Relaxed structures: GdTaO4

In GdTaO4, every Gd atom was replaced by Y, Dy or Lu. Each began in the structure of GdTaO4, and the atoms and the lattice relaxed within its symmetry.

LuTaO4 (P2/c), held on the lattice of GdTaO4, relaxed in PBEsol (VASP):
{"group": "P2/c", "cell": {"a": 5.155, "b": 5.476, "c": 5.336, "beta": 96.99}, "sites": [["Lu", "2e", 0, 0.2149, 0.75], ["O", "4g", 0.2396, 0.0965, 0.1033], ["O", "4g", 0.2785, 0.4168, 0.5202], ["Ta", "2f", 0.5, 0.3159, 0.25]]}
